Relaxed structures from a DFT study of Cu on C's site in SiC (F-43m)

They can include metastable forms and reference structures, such as a clean host or a free molecule. Learned potentials proposed many of the starting structures, and made any amorphous part.

A periodic cell (C71CuSi72, charge +1), relaxed in r2SCAN:
144
Lattice="-8.7134 -6.535 6.535 -8.7134 -6.535 -6.535 8.7134 -6.535 6.535" pbc="T T T"
Si -6.351 -6.623 -4.31
C -7.619 -7.595 -3.299
C -5.402 -5.43 -3.252
Si -10.882 -8.707 -2.185
Si -6.532 -8.71 -2.18
Si -4.326 -6.542 -2.159
C -11.958 -9.796 -1.099
C -7.626 -9.796 -1.097
C -3.287 -9.798 -1.096
C -9.797 -7.621 -1.092
C -5.45 -7.616 -1.096
C -3.254 -5.444 -1.083
Si -10.877 -10.887 -0.002
Si -6.539 -10.89 -0.003
Si -2.22 -10.881 0
Si -8.712 -8.711 0
Si -4.37 -8.708 -0.003
Si 0 -8.724 0.019
Si -6.541 -6.534 -0.002
Si -2.172 -6.538 0.003
Si -4.368 -4.364 -0.005
Si -2.214 -2.205 -0.006
C -11.964 -11.982 1.088
C -7.625 -11.98 1.089
C -3.285 -11.982 1.092
Cu 1.092 -11.777 1.1
C -9.796 -9.8 1.092
C -5.453 -9.8 1.086
C -1.185 -9.743 1.085
C -7.624 -7.624 1.089
C -3.298 -7.601 1.083
C 1.089 -7.635 1.09
C -5.46 -5.442 1.087
C -1.074 -5.449 1.078
C -3.284 -3.282 1.087
C 1.088 -3.263 1.09
C -1.151 -1.126 1.11
Si -10.878 -13.073 2.183
Si -6.538 -13.071 2.178
Si -2.227 -13.079 2.196
Si -13.029 -10.882 2.178
Si -8.71 -10.89 2.182
Si -4.372 -10.888 2.182
Si -10.879 -8.708 2.181
Si -6.536 -8.71 2.179
Si -2.236 -8.67 2.188
Si 2.176 -8.724 2.161
Si -8.707 -6.535 2.181
Si -4.368 -6.52 2.175
Si 0.003 -6.538 2.176
Si -2.159 -4.357 2.157
Si 2.17 -4.358 2.183
Si -0.002 -2.179 2.171
Si -0.313 -10.805 2.333
C 1.069 -9.831 3.244
C -3.229 -5.447 3.232
C -9.795 -16.345 3.279
C -11.969 -14.164 3.272
C -7.621 -14.166 3.273
C -3.291 -14.17 3.276
C -9.795 -11.983 3.273
C -5.452 -11.981 3.269
C -11.963 -9.797 3.275
C -7.622 -9.795 3.275
C -3.291 -9.795 3.278
C -9.798 -7.617 3.275
C -5.451 -7.621 3.271
C -1.092 -7.625 3.261
C 3.258 -7.638 3.262
C 1.085 -5.448 3.269
C -1.082 -3.262 3.261
C 3.264 -3.263 3.263
C -1.217 -12.003 3.366
Si 2.169 -10.904 4.35
Si -4.288 -4.349 4.299
Si -10.886 -15.255 4.363
Si -6.521 -15.246 4.356
Si -8.709 -13.075 4.362
Si -4.37 -13.069 4.364
Si -0.01 -13.059 4.359
Si -10.88 -10.891 4.359
Si -6.535 -10.89 4.36
Si -2.249 -10.884 4.416
Si -8.716 -8.71 4.359
Si -4.367 -8.707 4.364
Si -0.015 -8.712 4.359
Si 4.35 -8.72 4.351
Si -6.526 -6.525 4.354
Si -2.166 -6.534 4.35
Si 2.174 -6.541 4.352
Si 0 -4.355 4.354
Si 4.345 -4.357 4.355
C -5.321 -5.47 5.348
C -9.846 -18.5 5.432
C -7.62 -11.983 5.446
C 1.085 -11.981 5.439
C -1.095 -9.808 5.449
C 3.258 -9.81 5.434
C -3.245 -7.635 5.438
C 1.084 -7.63 5.441
C 5.434 -7.629 5.443
C -1.084 -5.445 5.444
C 3.26 -5.448 5.441
C -7.606 -16.368 5.471
C -9.794 -14.173 5.452
C -5.444 -14.161 5.453
C -3.308 -11.983 5.483
C -9.799 -9.798 5.452
C -5.454 -9.797 5.453
C -7.629 -7.595 5.478
Si -6.228 -17.345 6.38
Si -4.303 -15.208 6.526
Si -6.538 -13.073 6.538
Si -2.168 -13.057 6.539
Si -8.706 -10.893 6.531
Si 0.002 -10.89 6.536
Si -6.535 -8.715 6.542
Si -2.168 -8.718 6.54
Si 2.174 -8.718 6.53
Si 8.537 -6.616 6.49
Si -4.308 -6.544 6.518
Si 0.001 -6.536 6.536
Si 4.343 -6.537 6.532
Si -4.378 -10.892 6.557
C -5.356 -16.283 7.629
C -3.24 -14.138 7.63
C -5.462 -11.984 7.636
C -1.076 -11.979 7.627
C -3.25 -9.819 7.627
C 1.088 -9.802 7.624
C -5.381 -7.666 7.603
C -1.084 -7.627 7.628
C 3.261 -7.627 7.62
Si -4.364 -13.074 8.711
Si -2.167 -10.901 8.718
Si 2.174 -10.889 8.713
Si -4.319 -8.742 8.72
Si 0.002 -8.718 8.718
Si 4.346 -8.717 8.709
C -3.281 -11.98 9.797
C 1.093 -11.981 9.81
C 3.272 -9.808 9.8
Si -2.208 -13.077 10.874
Si 0.008 -10.904 10.898

A periodic cell (C71CuSi72, charge +3), relaxed in r2SCAN:
144
Lattice="-8.7134 -6.535 6.535 -8.7134 -6.535 -6.535 8.7134 -6.535 6.535" pbc="T T T"
C -9.79 -7.613 -5.423
Si -6.403 -6.768 -4.224
C -5.437 -5.437 -3.258
C -7.641 -7.661 -3.241
Si -10.887 -8.71 -2.182
Si -4.33 -6.564 -2.151
Si -8.714 -6.536 -2.158
Si -6.525 -8.754 -2.143
C -5.446 -11.981 -1.085
C -11.977 -9.804 -1.093
C -7.629 -9.814 -1.078
C -3.27 -9.803 -1.091
C -9.802 -7.624 -1.089
C -5.448 -7.628 -1.087
C -3.267 -5.441 -1.091
Si -8.715 -13.066 0.004
Si -4.364 -13.069 0.001
Si -10.878 -10.888 -0.004
Si -6.535 -10.897 0.008
Si -2.208 -10.889 0.001
Si -8.712 -8.714 0.004
Si -4.359 -8.72 0.006
Si -0.001 -8.694 -0.001
Si -6.531 -6.541 0.014
Si -2.177 -6.535 0
Si -4.35 -4.355 0.007
Si -2.188 -2.192 -0.012
C -5.447 -14.155 1.089
C -11.969 -11.986 1.085
C -7.626 -11.98 1.09
C -3.271 -11.98 1.091
C -9.8 -9.801 1.091
C -5.447 -9.804 1.091
C -1.124 -9.778 1.073
C -7.622 -7.627 1.091
C -3.278 -7.615 1.083
C 1.084 -7.613 1.085
C -5.444 -5.441 1.089
C -1.09 -5.446 1.084
C -3.26 -3.263 1.093
C 1.091 -3.273 1.091
Cu 1.874 -11.201 1.87
Si -10.877 -13.075 2.182
Si -6.536 -13.062 2.174
Si -2.208 -13.07 2.182
Si -12.988 -10.889 2.181
Si -8.712 -10.892 2.179
Si -4.365 -10.89 2.181
Si -10.88 -8.711 2.177
Si -6.533 -8.715 2.176
Si -2.216 -8.68 2.191
Si 2.181 -8.632 2.181
Si -8.709 -6.536 2.171
Si -4.361 -6.53 2.176
Si -0.006 -6.522 2.181
Si -2.171 -4.358 2.174
Si 2.18 -4.366 2.183
Si 0.001 -2.209 2.183
Si -0.229 -10.761 2.31
C -11.978 -14.163 3.267
C -3.27 -14.161 3.267
C -7.63 -14.149 3.256
C -9.801 -11.98 3.269
C -5.447 -11.98 3.267
C -1.124 -11.998 3.293
C -11.968 -9.794 3.277
C -7.618 -9.801 3.27
C -3.273 -9.8 3.271
C 1.099 -9.794 3.276
C -9.795 -7.62 3.271
C -5.444 -7.626 3.265
C -1.092 -7.623 3.266
C 3.277 -7.614 3.278
C -3.257 -5.45 3.257
C 1.088 -5.447 3.27
C -1.091 -3.27 3.269
C 3.27 -3.275 3.272
Si -6.526 -15.214 4.317
Si -8.719 -8.729 4.342
Si -6.531 -6.535 4.326
Si -4.323 -4.344 4.318
Si -10.887 -15.253 4.36
Si -8.712 -13.067 4.356
Si -4.359 -13.065 4.351
Si -10.88 -10.894 4.36
Si -6.534 -10.895 4.356
Si -2.216 -10.88 4.391
Si 2.181 -10.889 4.438
Si -4.362 -8.711 4.361
Si -0.026 -8.686 4.385
Si 4.362 -8.709 4.362
Si -2.178 -6.53 4.361
Si 2.177 -6.525 4.364
Si 0 -4.36 4.359
Si 4.356 -4.364 4.363
C -7.64 -16.312 5.409
C -9.802 -14.161 5.446
C -5.448 -14.158 5.442
C -7.623 -11.981 5.444
C -5.446 -9.805 5.445
C -1.092 -9.805 5.448
C -3.268 -7.623 5.447
C 1.092 -7.624 5.446
C -5.419 -5.462 5.409
C -1.088 -5.446 5.446
C -9.789 -18.495 5.458
C -3.278 -11.987 5.455
C 1.086 -11.986 5.458
C -9.795 -9.8 5.45
C 3.277 -9.792 5.457
C -7.601 -7.613 5.457
C 5.451 -7.62 5.451
Si -6.403 -17.295 6.303
Si -8.825 -6.649 6.422
Si -4.33 -15.222 6.507
Si -6.533 -13.058 6.53
Si -2.177 -13.07 6.536
Si -8.709 -10.9 6.534
Si -4.362 -10.895 6.54
Si -0.005 -10.89 6.547
Si -6.532 -8.744 6.536
Si -2.178 -8.71 6.54
Si 2.177 -8.706 6.545
Si -4.337 -6.536 6.535
C -5.437 -16.329 7.633
C -3.267 -14.162 7.629
C -5.444 -11.983 7.629
C -1.089 -11.986 7.625
C -3.258 -9.815 7.62
C 1.088 -9.8 7.623
C -5.419 -7.661 7.609
C -1.089 -7.624 7.623
Si -4.35 -13.063 8.715
Si -2.171 -10.897 8.712
Si 2.179 -10.887 8.705
Si -4.323 -8.753 8.727
Si -0.001 -8.711 8.709
Si 4.356 -8.707 8.707
C -3.26 -11.978 9.808
C 1.091 -11.979 9.797
C -1.091 -9.802 9.8
C 3.27 -9.799 9.796
Si -2.188 -13.082 10.879
Si 0.001 -10.888 10.861

A periodic cell (C71CuSi72, atomic moments summing to 1.7 μB), relaxed in r2SCAN:
144
Lattice="-8.7134 -6.535 6.535 -8.7134 -6.535 -6.535 8.7134 -6.535 6.535" pbc="T T T"
Si -6.396 -6.674 -4.22
C -7.623 -7.672 -3.219
C -5.398 -5.446 -3.218
Si -8.714 -10.894 -2.171
Si -10.883 -8.708 -2.182
Si -8.71 -6.535 -2.173
Si -6.53 -8.743 -2.146
Si -4.327 -6.543 -2.148
C -9.807 -11.98 -1.085
C -5.441 -11.982 -1.085
C -11.972 -9.795 -1.096
C -7.623 -9.82 -1.069
C -3.265 -9.804 -1.087
C -9.797 -7.624 -1.086
C -5.441 -7.63 -1.08
C -3.252 -5.447 -1.072
Si -13.067 -13.07 0.003
Si -8.715 -13.062 0.009
Si -10.895 -10.89 0.001
Si -6.532 -10.899 0.01
Si -2.179 -10.893 0.002
Si -8.713 -8.718 0.005
Si -4.352 -8.715 0.007
Si 0.003 -8.708 0.001
Si -6.537 -6.539 0.003
Si -2.168 -6.533 0.008
Si -4.364 -4.365 0.001
Si -2.206 -2.21 -0.008
C -9.807 -14.156 1.091
C -5.441 -14.156 1.088
C -11.984 -11.981 1.09
C -7.623 -11.981 1.09
C -3.263 -11.981 1.09
Cu 1.09 -11.984 1.088
C -9.805 -9.807 1.089
C -5.44 -9.805 1.092
C -1.136 -9.752 1.088
C -7.622 -7.63 1.091
C -3.28 -7.606 1.091
C 1.09 -7.623 1.09
C -5.456 -5.445 1.09
C -1.077 -5.444 1.09
C -3.282 -3.284 1.089
C 1.091 -3.268 1.09
C -1.137 -1.142 1.093
Si -8.714 -15.244 2.176
Si -10.895 -13.072 2.18
Si -6.532 -13.062 2.171
Si -2.181 -13.07 2.178
Si -13.067 -10.893 2.179
Si -8.714 -10.9 2.172
Si -4.35 -10.89 2.181
Si -10.893 -8.716 2.174
Si -6.532 -8.719 2.178
Si -2.206 -8.682 2.186
Si 2.178 -8.706 2.179
Si -8.709 -6.54 2.178
Si -4.364 -6.526 2.177
Si 0.004 -6.532 2.182
Si -2.17 -4.357 2.171
Si 2.177 -4.359 2.183
Si 0.004 -2.185 2.18
Si -0.136 -10.754 2.313
C -7.622 -14.142 3.249
C -11.972 -14.168 3.276
C -3.266 -14.159 3.268
C -9.805 -11.984 3.265
C -5.439 -11.979 3.264
C -1.134 -11.982 3.317
C -11.98 -9.804 3.268
C -7.622 -9.822 3.251
C -3.273 -9.794 3.276
C 1.091 -9.754 3.316
C -9.804 -7.631 3.261
C -5.446 -7.623 3.266
C -1.091 -7.615 3.274
C 3.266 -7.621 3.269
C -3.253 -5.444 3.251
C 1.089 -5.445 3.274
C -1.086 -3.27 3.269
C 3.271 -3.276 3.275
Si -6.53 -15.219 4.328
Si -8.716 -8.745 4.327
Si -4.328 -4.348 4.328
Si -10.883 -15.254 4.362
Si -8.712 -13.068 4.352
Si -4.352 -13.065 4.356
Si -10.892 -10.898 4.355
Si -6.532 -10.895 4.352
Si -2.205 -10.884 4.387
Si 2.178 -10.893 4.362
Si -4.363 -8.709 4.363
Si -0.004 -8.683 4.387
Si 4.351 -8.718 4.352
Si -6.536 -6.534 4.352
Si -2.182 -6.529 4.359
Si 2.18 -6.531 4.363
Si 4.361 -4.362 4.36
C -7.624 -16.291 5.4
C -9.798 -14.157 5.446
C -5.441 -14.151 5.44
C -7.622 -11.982 5.441
C 1.091 -11.981 5.446
C -9.804 -9.812 5.441
C -5.446 -9.806 5.447
C 3.266 -9.803 5.448
C -7.621 -7.673 5.399
C -3.267 -7.623 5.448
C 5.439 -7.632 5.44
C -5.397 -5.447 5.398
C -3.279 -11.98 5.464
C -1.091 -9.797 5.454
C 1.089 -7.605 5.464
Si -6.396 -17.288 6.401
Si -8.851 -6.676 6.4
Si -4.326 -15.217 6.528
Si -6.536 -13.069 6.533
Si -2.167 -13.062 6.537
Si -8.708 -10.894 6.532
Si -4.363 -10.894 6.545
Si 0.004 -10.889 6.537
Si -6.534 -8.72 6.537
Si -2.181 -8.713 6.541
Si 2.18 -8.707 6.537
Si 4.362 -6.535 6.534
C -5.396 -16.286 7.627
C -3.251 -14.143 7.624
C -5.455 -11.982 7.626
C -1.076 -11.981 7.626
C -3.252 -9.821 7.627
C 1.09 -9.796 7.624
C -5.396 -7.676 7.624
Si -4.362 -13.07 8.706
Si -2.168 -10.901 8.713
Si 2.175 -10.888 8.711
Si -4.327 -8.745 8.723
Si 4.359 -8.711 8.709
C -3.28 -11.983 9.788
C 1.09 -11.981 9.804
C -1.085 -9.804 9.802
C 3.27 -9.797 9.795
Si -2.205 -13.079 10.864
Si 0.003 -10.893 10.888
C -1.135 -11.981 11.934

A periodic cell (C71CuSi72, charge +2, atomic moments summing to 0.6 μB), relaxed in r2SCAN:
144
Lattice="-8.7134 -6.535 6.535 -8.7134 -6.535 -6.535 8.7134 -6.535 6.535" pbc="T T T"
C -9.814 -7.632 -5.434
Si -6.413 -6.673 -4.224
C -5.449 -9.801 -3.266
C -5.441 -5.429 -3.261
C -7.642 -7.635 -3.249
Si -10.885 -8.709 -2.18
Si -6.532 -8.735 -2.154
Si -4.339 -6.545 -2.157
C -9.804 -11.979 -1.086
C -11.972 -9.798 -1.096
C -7.629 -9.808 -1.084
C -3.267 -9.803 -1.09
C -9.805 -7.628 -1.079
C -5.449 -7.623 -1.089
C -3.264 -5.443 -1.087
Si -8.714 -13.063 0.008
Si -10.886 -10.889 -0.001
Si -6.536 -10.896 0.001
Si -2.197 -10.89 0.006
Si -8.715 -8.718 0.007
Si -4.36 -8.716 -0.001
Si 0.008 -8.704 0.005
Si -6.538 -6.535 0.004
Si -2.171 -6.535 -0.001
Si -4.359 -4.358 0.002
Si -2.198 -2.197 -0.013
C -9.805 -14.155 1.092
C -11.981 -11.98 1.087
C -7.625 -11.977 1.089
C -3.267 -11.98 1.091
Cu 1.085 -11.79 1.082
C -9.805 -9.804 1.094
C -5.445 -9.805 1.085
C -1.114 -9.785 1.093
C -7.625 -7.625 1.088
C -3.274 -7.619 1.081
C 1.091 -7.628 1.088
C -5.449 -5.444 1.087
C -1.078 -5.449 1.081
C -3.265 -3.271 1.088
C 1.088 -3.265 1.091
Si -10.887 -13.068 2.18
Si -6.533 -13.061 2.17
Si -2.203 -13.067 2.189
Si -13.05 -10.891 2.173
Si -8.713 -10.896 2.176
Si -4.363 -10.889 2.179
Si -10.891 -8.716 2.178
Si -6.534 -8.717 2.17
Si -2.211 -8.682 2.197
Si 2.171 -8.705 2.173
Si -8.712 -6.536 2.173
Si -4.358 -6.532 2.17
Si 0.003 -6.534 2.179
Si -2.161 -4.359 2.164
Si 2.172 -4.362 2.184
Si -0.002 -2.195 2.181
Si -0.234 -10.746 2.423
C -3.241 -5.451 3.237
C -11.98 -14.158 3.271
C -3.27 -14.161 3.269
C -7.626 -14.146 3.254
C -9.804 -11.98 3.27
C -5.444 -11.979 3.265
C -11.982 -9.803 3.269
C -7.62 -9.807 3.261
C -3.278 -9.799 3.276
C 1.089 -9.78 3.301
C -9.801 -7.623 3.267
C -5.446 -7.627 3.259
C -1.09 -7.621 3.272
C 3.262 -7.631 3.266
C 1.087 -5.448 3.271
C -1.087 -3.267 3.267
C -1.173 -11.997 3.354
Si -6.519 -15.212 4.318
Si -8.719 -8.736 4.331
Si -6.525 -6.534 4.329
Si -4.298 -4.345 4.299
Si -10.886 -15.251 4.359
Si -8.711 -13.068 4.355
Si -4.36 -13.064 4.356
Si -0.012 -13.07 4.388
Si -10.89 -10.893 4.355
Si -6.534 -10.895 4.354
Si -2.236 -10.878 4.416
Si 2.173 -10.888 4.379
Si -4.365 -8.708 4.359
Si -0.015 -8.681 4.394
Si 4.351 -8.716 4.355
Si -2.174 -6.529 4.358
Si 2.176 -6.534 4.36
Si -0.002 -4.361 4.359
Si 4.354 -4.358 4.359
C -9.808 -18.5 5.438
C -7.622 -16.314 5.411
C -9.797 -14.165 5.447
C -5.443 -14.154 5.442
C -7.622 -11.981 5.443
C 1.086 -11.979 5.447
C -9.799 -9.802 5.445
C -5.448 -9.802 5.447
C 3.268 -9.802 5.449
C -7.609 -7.638 5.429
C -3.263 -7.628 5.443
C 5.445 -7.623 5.443
C -5.362 -5.463 5.36
C 3.269 -5.446 5.445
C -3.294 -11.985 5.476
C -1.096 -9.799 5.458
C 1.091 -7.615 5.46
Si -6.299 -17.28 6.29
Si -8.841 -6.677 6.398
Si -4.326 -15.217 6.518
Si -6.536 -13.066 6.533
Si -2.178 -13.066 6.545
Si -8.708 -10.897 6.531
Si -4.372 -10.892 6.55
Si 0 -10.888 6.543
Si -6.536 -8.732 6.534
Si -2.179 -8.708 6.543
Si 2.179 -8.711 6.541
Si -4.33 -6.534 6.524
Si 4.353 -6.534 6.534
C -5.42 -16.321 7.622
C -3.263 -14.152 7.633
C -5.455 -11.981 7.633
C -1.087 -11.978 7.627
C -3.269 -9.803 7.627
C 1.09 -9.801 7.626
C -5.436 -7.631 7.61
C 3.271 -7.621 7.622
Si -4.365 -13.07 8.715
Si -2.176 -10.892 8.713
Si 2.18 -10.889 8.709
Si -4.339 -8.73 8.727
Si 0 -8.709 8.709
Si 4.359 -8.708 8.705
C -3.271 -11.977 9.8
C 1.091 -11.981 9.801
C -1.089 -9.801 9.801
C 3.276 -9.799 9.792
Si -2.198 -13.08 10.87
Si 0.006 -10.888 10.87

A periodic cell (C35CuSi36, charge +3), relaxed in r2SCAN:
72
Lattice="0 -4.3567 8.7134 8.7134 0 4.3567 -4.3567 8.7134 0" pbc="T T T"
Cu 1.077 1.112 1.068
C -1.099 3.303 1.065
Si -2.207 4.396 2.183
Si 0.034 6.515 2.173
Si 2.38 -0.177 2.356
Si -0.196 2.399 2.375
C 1.081 -1.097 3.274
C -1.099 1.089 3.276
C 3.297 1.116 3.275
C 1.118 3.302 3.277
C 3.276 5.449 3.256
C -1.082 5.456 3.259
C 1.097 7.629 3.254
Si 6.518 2.189 4.343
Si 4.363 4.358 4.345
Si 2.161 6.509 4.331
Si 0.008 0.016 4.367
Si 4.395 0.001 4.369
Si 2.19 2.192 4.367
Si -0.006 4.388 4.376
Si -2.161 6.52 4.377
C 3.279 -1.079 5.434
C 1.089 1.111 5.43
C 5.457 1.105 5.443
C -1.085 3.278 5.438
C 3.279 3.277 5.434
C -3.266 5.447 5.438
C 1.11 5.45 5.438
C 5.444 5.46 5.428
C 3.255 7.616 5.446
Si 0.011 -2.164 6.498
Si 4.4 -2.151 6.502
Si 2.203 0.047 6.494
Si 6.526 0.017 6.522
Si 0.005 2.194 6.53
Si 4.363 2.196 6.525
Si -2.176 4.366 6.508
Si 2.197 4.36 6.529
Si 4.36 6.526 6.522
C 1.083 -1.057 7.591
C 5.459 -1.077 7.613
C -1.081 1.1 7.612
C 3.277 1.102 7.611
C -3.247 3.254 7.593
C 1.097 3.277 7.61
C 5.449 3.28 7.616
C -1.062 5.443 7.592
C 3.275 5.457 7.612
Si 2.383 -1.971 8.508
Si 6.553 -2.164 8.696
Si 0.009 0.035 8.701
Si 4.389 0.034 8.683
Si -2.173 2.165 8.702
Si 2.187 2.191 8.693
Si 6.512 2.207 8.734
Si 0.032 4.368 8.696
Si 4.354 4.367 8.7
C 5.453 -3.251 9.779
C 3.298 -1.061 9.81
C 7.631 -1.076 9.789
C 1.106 1.093 9.784
C 5.454 1.092 9.803
C -1.061 3.258 9.771
C 3.273 3.273 9.789
Si 4.345 2.155 10.848
Si 2.158 4.353 10.844
Si 4.392 -2.168 10.879
Si 2.188 0.025 10.875
Si 6.55 0.007 10.887
C 7.605 -3.242 11.948
C 5.455 -1.076 11.969
Si 4.158 4.16 12.849

A periodic cell (C35CuSi36, charge +2, atomic moments summing to 0.5 μB), relaxed in r2SCAN:
72
Lattice="0 -4.3567 8.7134 8.7134 0 4.3567 -4.3567 8.7134 0" pbc="T T T"
C -1.172 3.342 1.075
Cu 1.08 1.105 1.271
Si -2.235 4.402 2.192
Si 0.045 6.479 2.185
Si 2.43 -0.215 2.32
Si -0.267 2.394 2.344
C 1.087 -1.092 3.27
C -1.146 1.089 3.315
C 3.306 1.09 3.29
C 1.087 3.28 3.285
C -1.096 5.445 3.274
C 3.261 5.436 3.267
C 1.092 7.611 3.268
Si 2.165 6.511 4.348
Si -0.005 0.012 4.368
Si 4.392 -0.014 4.386
Si 2.175 2.171 4.365
Si 6.508 2.189 4.359
Si -0.019 4.37 4.385
Si 4.351 4.353 4.354
Si -2.17 6.519 4.384
C 3.272 -1.091 5.449
C 1.085 1.089 5.442
C 3.266 3.262 5.439
C 1.103 5.444 5.442
C 5.418 5.466 5.442
C 5.449 1.096 5.457
C -1.099 3.264 5.455
C -3.273 5.443 5.45
C 3.247 7.624 5.46
Si -0.005 -2.18 6.521
Si 2.188 0.015 6.521
Si 6.516 0.01 6.545
Si -0.004 2.177 6.538
Si 4.352 2.184 6.538
Si -2.184 4.354 6.527
Si 2.187 4.353 6.532
Si 0.025 6.539 6.518
Si 4.347 6.534 6.533
C 1.078 -1.092 7.62
C 5.442 -1.091 7.623
C -1.091 1.083 7.617
C 3.268 1.083 7.621
C -3.264 3.257 7.62
C 1.1 3.259 7.613
C 5.429 3.276 7.632
C -1.057 5.423 7.595
C 3.265 5.451 7.623
Si 2.331 -2.075 8.569
Si 6.535 -2.177 8.708
Si -0.007 0.01 8.716
Si 4.368 0.011 8.703
Si -2.178 2.155 8.713
Si 2.181 2.168 8.708
Si 0.029 4.341 8.703
Si 4.342 4.36 8.716
Si 6.488 2.194 8.754
C 5.445 -3.273 9.794
C 3.282 -1.094 9.816
C 7.624 -1.09 9.797
C 1.107 1.061 9.796
C 5.428 1.083 9.823
C -1.014 3.191 9.779
C 3.259 3.262 9.802
Si 4.38 -2.185 10.887
Si 2.177 -0.008 10.888
Si 6.534 -0.006 10.894
Si 4.335 2.156 10.878
Si 2.158 4.342 10.87
C 7.596 -3.251 11.963
C 5.441 -1.09 11.977
Si 4.21 4.236 12.931

A periodic cell (C35CuSi36, charge +3), relaxed in HSE06:
72
Lattice="0 -4.3567 8.7134 8.7134 0 4.3567 -4.3567 8.7134 0" pbc="T T T"
C -1.13 3.289 1.068
Cu 1.874 1.869 1.874
Si -2.218 4.38 2.187
Si 0.024 6.502 2.182
Si 2.308 -0.244 2.309
Si -0.242 2.31 2.308
C 1.064 -1.13 3.289
C -1.135 1.071 3.286
C 3.269 1.089 3.265
C 1.095 3.27 3.264
C -1.093 5.438 3.265
C 3.275 5.45 3.272
C 1.091 7.618 3.262
Si 2.172 6.524 4.346
Si -0.009 -0.002 4.364
Si 4.373 -0.024 4.367
Si 2.178 2.182 4.423
Si 6.511 2.176 4.354
Si -0.024 4.365 4.371
Si 4.355 4.351 4.356
Si -2.178 6.5 4.384
C 3.265 -1.095 5.437
C 1.072 1.092 5.439
C 5.434 1.088 5.439
C -1.097 3.257 5.443
C 3.272 3.27 5.448
C -3.277 5.43 5.45
C 1.107 5.438 5.428
C 5.431 5.449 5.439
C 3.274 7.637 5.46
Si -0.009 -2.18 6.505
Si 2.184 0.024 6.503
Si 6.507 -0.001 6.53
Si -0.01 2.178 6.541
Si 4.354 2.18 6.536
Si -2.183 4.348 6.516
Si 2.18 4.352 6.537
Si 0.03 6.537 6.5
Si 4.345 6.511 6.535
C 1.066 -1.07 7.581
C 5.44 -1.097 7.615
C -1.094 1.081 7.618
C 3.262 1.086 7.616
C -3.253 3.274 7.637
C 1.085 3.264 7.617
C 5.437 3.265 7.625
C -1.065 5.424 7.584
C 3.26 5.44 7.618
Si 2.307 -2.05 8.47
Si 6.54 -2.18 8.699
Si -0.005 0.008 8.706
Si 4.366 0.014 8.685
Si -2.18 2.148 8.709
Si 2.179 2.183 8.7
Si 6.494 2.186 8.741
Si 0.017 4.35 8.708
Si 4.345 4.353 8.708
C 5.458 -3.276 9.792
C 3.27 -1.094 9.804
C 7.615 -1.092 9.792
C 1.092 1.082 9.786
C 5.429 1.082 9.819
C -1.066 3.226 9.779
C 3.266 3.262 9.8
Si 4.43 -2.183 10.886
Si 6.537 -0.005 10.89
Si 2.183 0.065 10.886
Si 4.344 2.17 10.879
Si 2.176 4.34 10.876
C 7.631 -3.253 11.988
C 5.447 -1.089 11.981
Si 4.248 4.248 12.96

A periodic cell (C35CuSi36, charge +2, net moment 1 μB), relaxed in HSE06:
72
Lattice="0 -4.3567 8.7134 8.7134 0 4.3567 -4.3567 8.7134 0" pbc="T T T"
Cu 1.083 1.301 1.083
C -1.122 3.296 1.093
Si -2.214 4.39 2.196
Si 0.025 6.512 2.183
Si 2.322 -0.147 2.309
Si -0.257 2.345 2.43
C 1.077 -1.097 3.282
C 3.28 1.102 3.271
C 1.096 3.285 3.291
C 3.267 5.436 3.265
C -1.09 5.451 3.274
C 1.095 7.622 3.265
C -1.169 1.072 3.353
Si 2.171 6.51 4.34
Si -0.007 0.003 4.384
Si 4.383 -0.003 4.37
Si 2.18 2.183 4.37
Si 6.522 2.182 4.367
Si -0.008 4.377 4.384
Si 4.356 4.35 4.356
Si -2.17 6.523 4.383
C 3.281 -1.085 5.441
C 1.087 1.1 5.439
C 3.274 3.265 5.444
C 1.123 5.443 5.43
C 5.432 5.456 5.444
C 5.452 1.094 5.455
C -1.09 3.267 5.454
C -3.266 5.441 5.455
C 3.25 7.612 5.459
Si 0.008 -2.179 6.527
Si 2.198 0.034 6.509
Si 6.521 0.006 6.546
Si 0.002 2.18 6.543
Si 4.36 2.188 6.539
Si -2.17 4.357 6.527
Si 2.193 4.351 6.536
Si 0.059 6.544 6.492
Si 4.351 6.526 6.539
C -1.001 5.425 7.546
C 1.095 -1.072 7.601
C 5.452 -1.089 7.623
C -1.082 1.082 7.63
C 3.279 1.091 7.623
C -3.255 3.253 7.618
C 1.102 3.26 7.621
C 5.44 3.274 7.637
C 3.269 5.448 7.627
Si 2.444 -2.015 8.468
Si 6.544 -2.175 8.712
Si 0.011 0.006 8.722
Si 4.388 0.027 8.704
Si -2.175 2.159 8.716
Si 2.187 2.176 8.709
Si 0.031 4.351 8.701
Si 4.35 4.36 8.718
Si 6.488 2.192 8.77
C 5.45 -3.266 9.795
C 3.307 -1.07 9.809
C 7.627 -1.095 9.812
C 1.101 1.08 9.8
C 5.435 1.088 9.838
C -1.067 3.249 9.788
C 3.268 3.265 9.807
Si 4.382 -2.178 10.888
Si 2.179 -0.001 10.884
Si 6.54 -0.007 10.905
Si 4.34 2.156 10.882
Si 2.165 4.349 10.871
C 7.619 -3.256 11.98
C 5.45 -1.094 11.986
Si 4.216 4.203 12.938
